Relaxed structures: C9H8BrNO

Hydrostatic pressure was applied to C9H8BrNO. The atoms and the lattice relaxed at each pressure.

C9H8BrNO (P-1), relaxed in r2SCAN+D3(BJ):
{"group": "P-1", "cell": {"a": 7.409, "b": 7.451, "c": 9.148, "alpha": 70.0, "beta": 67.26, "gamma": 61.51}, "sites": [["Br", "2i", 0.2044, 0.2994, 0.1343], ["C", "2i", 0.0757, 0.1083, 0.5895], ["C", "2i", 0.1406, 0.2478, 0.6344], ["C", "2i", 0.1932, 0.9, 0.6756], ["C", "2i", 0.2006, 0.1246, 0.7955], ["C", "2i", 0.3253, 0.7068, 0.6387], ["C", "2i", 0.3798, 0.744, 0.8658], ["C", "2i", 0.4255, 0.0607, 0.7981], ["C", "2i", 0.4545, 0.5959, 0.7501], ["C", "2i", 0.4808, 0.146, 0.1629], ["H", "2i", 0.0111, 0.3994, 0.6475], ["H", "2i", 0.0854, 0.2018, 0.8963], ["H", "2i", 0.0962, 0.849, 0.3613], ["H", "2i", 0.1179, 0.1177, 0.4602], ["H", "2i", 0.2786, 0.2699, 0.5412], ["H", "2i", 0.3433, 0.654, 0.5358], ["H", "2i", 0.3437, 0.6654, 0.9922], ["H", "2i", 0.4942, 0.1699, 0.7776], ["N", "2i", 0.1953, 0.9196, 0.8182], ["O", "2i", 0.401, 0.5787, 0.2419]]}

C9H8BrNO (P-1), at 2 GPa, relaxed in r2SCAN+D3(BJ):
{"group": "P-1", "cell": {"a": 7.145, "b": 7.244, "c": 8.824, "alpha": 69.91, "beta": 66.27, "gamma": 61.54}, "sites": [["Br", "2i", 0.1959, 0.309, 0.1263], ["C", "2i", 0.0742, 0.1149, 0.5787], ["C", "2i", 0.1408, 0.2578, 0.6256], ["C", "2i", 0.1886, 0.9022, 0.6707], ["C", "2i", 0.1964, 0.1333, 0.7938], ["C", "2i", 0.3237, 0.7017, 0.6345], ["C", "2i", 0.3731, 0.743, 0.8707], ["C", "2i", 0.4294, 0.0643, 0.7977], ["C", "2i", 0.454, 0.5908, 0.7503], ["C", "2i", 0.4791, 0.1476, 0.1586], ["H", "2i", 0.0068, 0.4138, 0.639], ["H", "2i", 0.075, 0.215, 0.8981], ["H", "2i", 0.1054, 0.8385, 0.3714], ["H", "2i", 0.1235, 0.1214, 0.4443], ["H", "2i", 0.2868, 0.279, 0.5291], ["H", "2i", 0.3301, 0.6647, 0.0026], ["H", "2i", 0.3447, 0.6463, 0.5276], ["H", "2i", 0.496, 0.8258, 0.2246], ["N", "2i", 0.186, 0.9244, 0.819], ["O", "2i", 0.3929, 0.587, 0.2432]]}

C9H8BrNO (P-1), at 2 GPa, relaxed in rVV10:
{"group": "P-1", "cell": {"a": 7.15, "b": 7.278, "c": 8.836, "alpha": 87.29, "beta": 66.28, "gamma": 61.32}, "sites": [["Br", "2i", 0.3163, 0.3126, 0.8741], ["C", "2i", 0.0094, 0.8646, 0.7944], ["C", "2i", 0.0415, 0.2985, 0.6348], ["C", "2i", 0.1413, 0.0966, 0.6708], ["C", "2i", 0.2044, 0.59, 0.2489], ["C", "2i", 0.2301, 0.0636, 0.2005], ["C", "2i", 0.232, 0.7408, 0.6251], ["C", "2i", 0.2442, 0.7432, 0.1279], ["C", "2i", 0.3463, 0.8838, 0.5765], ["C", "2i", 0.3647, 0.8512, 0.157], ["H", "2i", 0.0285, 0.7811, 0.8988], ["H", "2i", 0.127, 0.3547, 0.5275], ["H", "2i", 0.1797, 0.7204, 0.5291], ["H", "2i", 0.2837, 0.1728, 0.223], ["H", "2i", 0.3313, 0.6666, 0.9954], ["H", "2i", 0.354, 0.5839, 0.6386], ["H", "2i", 0.4264, 0.8802, 0.4416], ["H", "2i", 0.4815, 0.8333, 0.6232], ["N", "2i", 0.0037, 0.9266, 0.1802], ["O", "2i", 0.3651, 0.4096, 0.2421]]}

C9H8BrNO (P-1), at 4 GPa, relaxed in r2SCAN+D3(BJ):
{"group": "P-1", "cell": {"a": 7.004, "b": 7.115, "c": 8.603, "alpha": 87.61, "beta": 66.59, "gamma": 61.54}, "sites": [["Br", "2i", 0.3149, 0.3128, 0.8775], ["C", "2i", 0.0138, 0.8604, 0.7924], ["C", "2i", 0.0439, 0.3018, 0.6337], ["C", "2i", 0.1451, 0.0964, 0.6689], ["C", "2i", 0.2043, 0.5882, 0.2486], ["C", "2i", 0.2275, 0.0677, 0.2041], ["C", "2i", 0.2389, 0.7354, 0.6211], ["C", "2i", 0.2419, 0.7438, 0.1262], ["C", "2i", 0.3526, 0.8817, 0.5731], ["C", "2i", 0.3641, 0.8528, 0.1569], ["H", "2i", 0.0317, 0.7756, 0.8986], ["H", "2i", 0.1296, 0.3597, 0.5252], ["H", "2i", 0.1873, 0.7135, 0.5226], ["H", "2i", 0.2819, 0.1781, 0.2284], ["H", "2i", 0.3298, 0.6665, 0.9912], ["H", "2i", 0.362, 0.5774, 0.6356], ["H", "2i", 0.4345, 0.8781, 0.4362], ["H", "2i", 0.487, 0.8331, 0.6226], ["N", "2i", 0.0003, 0.0715, 0.8199], ["O", "2i", 0.3685, 0.4087, 0.243]]}

C9H8BrNO (P-1), at 4 GPa, relaxed in rVV10:
{"group": "P-1", "cell": {"a": 7.039, "b": 7.14, "c": 8.59, "alpha": 87.22, "beta": 66.72, "gamma": 61.49}, "sites": [["Br", "2i", 0.3141, 0.3125, 0.8764], ["C", "2i", 0.0145, 0.857, 0.7923], ["C", "2i", 0.0439, 0.3032, 0.6361], ["C", "2i", 0.1458, 0.096, 0.6707], ["C", "2i", 0.2036, 0.5885, 0.2467], ["C", "2i", 0.2274, 0.0691, 0.2043], ["C", "2i", 0.2382, 0.7347, 0.6199], ["C", "2i", 0.2412, 0.7459, 0.124], ["C", "2i", 0.3515, 0.8822, 0.5722], ["C", "2i", 0.3638, 0.8542, 0.1557], ["H", "2i", 0.0338, 0.7691, 0.8984], ["H", "2i", 0.1293, 0.363, 0.5277], ["H", "2i", 0.1858, 0.7138, 0.5208], ["H", "2i", 0.2819, 0.179, 0.2302], ["H", "2i", 0.3282, 0.6702, 0.9881], ["H", "2i", 0.362, 0.5757, 0.6343], ["H", "2i", 0.4289, 0.8829, 0.4347], ["H", "2i", 0.4899, 0.8298, 0.6192], ["N", "2i", 0.0016, 0.0684, 0.8217], ["O", "2i", 0.3688, 0.4078, 0.2421]]}

C9H8BrNO (P-1), at 6 GPa, relaxed in r2SCAN+D3(BJ):
{"group": "P-1", "cell": {"a": 6.909, "b": 7.024, "c": 8.395, "alpha": 87.16, "beta": 66.77, "gamma": 61.7}, "sites": [["Br", "2i", 0.3131, 0.3146, 0.8791], ["C", "2i", 0.0164, 0.855, 0.7914], ["C", "2i", 0.0472, 0.3052, 0.6345], ["C", "2i", 0.1493, 0.0959, 0.6686], ["C", "2i", 0.2024, 0.588, 0.2468], ["C", "2i", 0.2276, 0.0705, 0.2056], ["C", "2i", 0.2387, 0.747, 0.1222], ["C", "2i", 0.241, 0.7331, 0.6166], ["C", "2i", 0.356, 0.8814, 0.569], ["C", "2i", 0.3643, 0.8545, 0.1545], ["H", "2i", 0.0357, 0.7654, 0.8986], ["H", "2i", 0.1331, 0.3661, 0.5245], ["H", "2i", 0.1873, 0.7137, 0.516], ["H", "2i", 0.2838, 0.1803, 0.2323], ["H", "2i", 0.3263, 0.6713, 0.9844], ["H", "2i", 0.3651, 0.5729, 0.6311], ["H", "2i", 0.4353, 0.8828, 0.4299], ["H", "2i", 0.4938, 0.8295, 0.6185], ["N", "2i", 0.005, 0.0668, 0.8217], ["O", "2i", 0.3697, 0.4089, 0.2434]]}

C9H8BrNO (P-1), at 6 GPa, relaxed in rVV10:
{"group": "P-1", "cell": {"a": 6.946, "b": 7.054, "c": 8.409, "alpha": 87.02, "beta": 66.95, "gamma": 61.58}, "sites": [["Br", "2i", 0.3111, 0.3148, 0.8786], ["C", "2i", 0.0169, 0.8527, 0.7912], ["C", "2i", 0.0465, 0.3058, 0.6361], ["C", "2i", 0.1495, 0.0954, 0.6699], ["C", "2i", 0.2026, 0.5878, 0.2455], ["C", "2i", 0.2276, 0.0713, 0.2055], ["C", "2i", 0.239, 0.7477, 0.121], ["C", "2i", 0.2412, 0.7316, 0.6162], ["C", "2i", 0.3553, 0.8812, 0.5683], ["C", "2i", 0.3645, 0.855, 0.1538], ["H", "2i", 0.0367, 0.7616, 0.8986], ["H", "2i", 0.1322, 0.3677, 0.5263], ["H", "2i", 0.1876, 0.711, 0.5152], ["H", "2i", 0.2837, 0.181, 0.2333], ["H", "2i", 0.3257, 0.6731, 0.9826], ["H", "2i", 0.3661, 0.5712, 0.6314], ["H", "2i", 0.4309, 0.8851, 0.429], ["H", "2i", 0.4964, 0.8268, 0.6156], ["N", "2i", 0.0055, 0.065, 0.823], ["O", "2i", 0.3706, 0.407, 0.2426]]}

C9H8BrNO (P-1), at 8 GPa, relaxed in r2SCAN+D3(BJ):
{"group": "P-1", "cell": {"a": 6.849, "b": 6.94, "c": 8.229, "alpha": 86.76, "beta": 66.92, "gamma": 61.84}, "sites": [["Br", "2i", 0.3139, 0.315, 0.8795], ["C", "2i", 0.0188, 0.85, 0.7899], ["C", "2i", 0.0498, 0.3085, 0.6361], ["C", "2i", 0.1524, 0.0957, 0.6692], ["C", "2i", 0.2005, 0.5878, 0.2448], ["C", "2i", 0.2265, 0.0734, 0.2079], ["C", "2i", 0.2357, 0.7502, 0.1188], ["C", "2i", 0.2426, 0.7312, 0.6125], ["C", "2i", 0.3585, 0.8814, 0.5666], ["C", "2i", 0.3632, 0.8565, 0.1533], ["H", "2i", 0.0386, 0.7559, 0.8979], ["H", "2i", 0.1357, 0.3725, 0.5254], ["H", "2i", 0.1872, 0.7154, 0.5096], ["H", "2i", 0.2836, 0.1828, 0.2373], ["H", "2i", 0.3228, 0.6761, 0.9787], ["H", "2i", 0.3666, 0.5684, 0.6264], ["H", "2i", 0.4367, 0.8868, 0.4259], ["H", "2i", 0.4976, 0.8267, 0.6172], ["N", "2i", 0.0086, 0.0623, 0.8236], ["O", "2i", 0.3703, 0.4094, 0.2436]]}

C9H8BrNO (P-1), at 8 GPa, relaxed in rVV10:
{"group": "P-1", "cell": {"a": 6.868, "b": 6.976, "c": 8.273, "alpha": 86.71, "beta": 67.11, "gamma": 61.72}, "sites": [["Br", "2i", 0.3096, 0.3167, 0.8795], ["C", "2i", 0.0185, 0.8489, 0.7907], ["C", "2i", 0.0489, 0.3086, 0.6368], ["C", "2i", 0.1524, 0.0951, 0.6697], ["C", "2i", 0.2013, 0.5872, 0.2442], ["C", "2i", 0.2287, 0.0732, 0.2054], ["C", "2i", 0.2366, 0.7496, 0.1181], ["C", "2i", 0.2409, 0.7305, 0.6126], ["C", "2i", 0.3571, 0.8809, 0.5653], ["C", "2i", 0.3651, 0.8559, 0.1517], ["H", "2i", 0.0406, 0.7539, 0.8982], ["H", "2i", 0.1345, 0.3726, 0.5259], ["H", "2i", 0.1832, 0.7147, 0.5109], ["H", "2i", 0.2865, 0.1823, 0.2347], ["H", "2i", 0.3226, 0.676, 0.9779], ["H", "2i", 0.3663, 0.5671, 0.6262], ["H", "2i", 0.4304, 0.8887, 0.4246], ["H", "2i", 0.4991, 0.1766, 0.3877], ["N", "2i", 0.009, 0.0616, 0.8243], ["O", "2i", 0.3722, 0.407, 0.2432]]}
